Relaxed structures: W3Ge2Si4

Biaxial strain was applied to W3Ge2Si4 in the (010) plane. Positive strain is tensile. Indices refer to the conventional cell of the ordered crystal (Fmm2). On the tetragonal axes of the simpler crystal in which Si and Ge aren't told apart, (010) is of the type {110}. The atoms and the rest of the lattice relaxed, so that the only stress is the imposed one.

W3Ge2Si4 (Fmm2), -1.6% biaxial strain in the (010) plane, relaxed in r2SCAN (VASP):
{"group": "Fmm2", "cell": {"a": 4.524, "b": 13.875, "c": 7.799}, "sites": [["Ge", "8c", 0, 0.1673, 0.1669], ["Si", "4a", 0, 0, 0.6697], ["Si", "4a", 0, 0, 0.9972], ["Si", "8c", 0, 0.1641, 0.4973], ["W", "4a", 0, 0, 0.3367], ["W", "8c", 0, 0.1654, 0.8341]]}

W3Ge2Si4 (Fmm2), -1.6% biaxial strain in the (010) plane, relaxed in PBEsol (VASP):
{"group": "Fmm2", "cell": {"a": 4.507, "b": 13.828, "c": 7.811}, "sites": [["Ge", "8c", 0, 0.1673, 0.1666], ["Si", "4a", 0, 0, 0.6693], ["Si", "4a", 0, 0, 0.9976], ["Si", "8c", 0, 0.1643, 0.4976], ["W", "4a", 0, 0, 0.3366], ["W", "8c", 0, 0.1654, 0.834]]}

W3Ge2Si4 (Fmm2), -0.8% biaxial strain in the (010) plane, relaxed in r2SCAN (VASP):
{"group": "Fmm2", "cell": {"a": 4.561, "b": 13.837, "c": 7.863}, "sites": [["Ge", "8c", 0, 0.1672, 0.833], ["Si", "4a", 0, 0, 0.0032], ["Si", "4a", 0, 0, 0.33], ["Si", "8c", 0, 0.1642, 0.503], ["W", "4a", 0, 0, 0.6631], ["W", "8c", 0, 0.1654, 0.1658]]}

W3Ge2Si4 (Fmm2), -0.8% biaxial strain in the (010) plane, relaxed in PBEsol (VASP):
{"group": "Fmm2", "cell": {"a": 4.544, "b": 13.788, "c": 7.875}, "sites": [["Ge", "8c", 0, 0.1672, 0.1667], ["Si", "4a", 0, 0, 0.6696], ["Si", "4a", 0, 0, 0.9973], ["Si", "8c", 0, 0.1643, 0.4973], ["W", "4a", 0, 0, 0.3369], ["W", "8c", 0, 0.1654, 0.8341]]}

W3Ge2Si4 (Fmm2), +0.8% biaxial strain in the (010) plane, relaxed in r2SCAN (VASP):
{"group": "Fmm2", "cell": {"a": 4.634, "b": 13.762, "c": 7.989}, "sites": [["Ge", "8c", 0, 0.1671, 0.8326], ["Si", "4a", 0, 0, 0.0042], ["Si", "4a", 0, 0, 0.3293], ["Si", "8c", 0, 0.1643, 0.5038], ["W", "4a", 0, 0, 0.6624], ["W", "8c", 0, 0.1654, 0.1656]]}

W3Ge2Si4 (Fmm2), +0.8% biaxial strain in the (010) plane, relaxed in PBEsol (VASP):
{"group": "Fmm2", "cell": {"a": 4.617, "b": 13.711, "c": 8.002}, "sites": [["Ge", "8c", 0, 0.167, 0.167], ["Si", "4a", 0, 0, 0.6702], ["Si", "4a", 0, 0, 0.9964], ["Si", "8c", 0, 0.1645, 0.4966], ["W", "4a", 0, 0, 0.3376], ["W", "8c", 0, 0.1654, 0.8343]]}

W3Ge2Si4 (Fmm2), +1.6% biaxial strain in the (010) plane, relaxed in r2SCAN (VASP):
{"group": "Fmm2", "cell": {"a": 4.671, "b": 13.726, "c": 8.053}, "sites": [["Ge", "8c", 0, 0.167, 0.1676], ["Si", "4a", 0, 0, 0.6711], ["Si", "4a", 0, 0, 0.9952], ["Si", "8c", 0, 0.1644, 0.4957], ["W", "4a", 0, 0, 0.338], ["W", "8c", 0, 0.1654, 0.8345]]}

W3Ge2Si4 (Fmm2), +1.6% biaxial strain in the (010) plane, relaxed in PBEsol (VASP):
{"group": "Fmm2", "cell": {"a": 4.654, "b": 13.673, "c": 8.065}, "sites": [["Ge", "8c", 0, 0.167, 0.1671], ["Si", "4a", 0, 0, 0.6705], ["Si", "4a", 0, 0, 0.9959], ["Si", "8c", 0, 0.1646, 0.4962], ["W", "4a", 0, 0, 0.338], ["W", "8c", 0, 0.1654, 0.8344]]}

W3Ge2Si4 (Fmm2), +1.6% biaxial strain in the (010) plane, other dimensions held, relaxed in r2SCAN (VASP):
{"group": "Fmm2", "cell": {"a": 4.671, "b": 13.799, "c": 8.053}, "sites": [["Ge", "8c", 0, 0.167, 0.1677], ["Si", "4a", 0, 0, 0.6712], ["Si", "4a", 0, 0, 0.9952], ["Si", "8c", 0, 0.1643, 0.4957], ["W", "4a", 0, 0, 0.3379], ["W", "8c", 0, 0.1654, 0.8345]]}

W3Ge2Si4 (Fmm2), +1.6% biaxial strain in the (010) plane, other dimensions held, relaxed in PBEsol (VASP):
{"group": "Fmm2", "cell": {"a": 4.654, "b": 13.75, "c": 8.065}, "sites": [["Ge", "8c", 0, 0.167, 0.1672], ["Si", "4a", 0, 0, 0.6706], ["Si", "4a", 0, 0, 0.9959], ["Si", "8c", 0, 0.1645, 0.4961], ["W", "4a", 0, 0, 0.3379], ["W", "8c", 0, 0.1654, 0.8344]]}
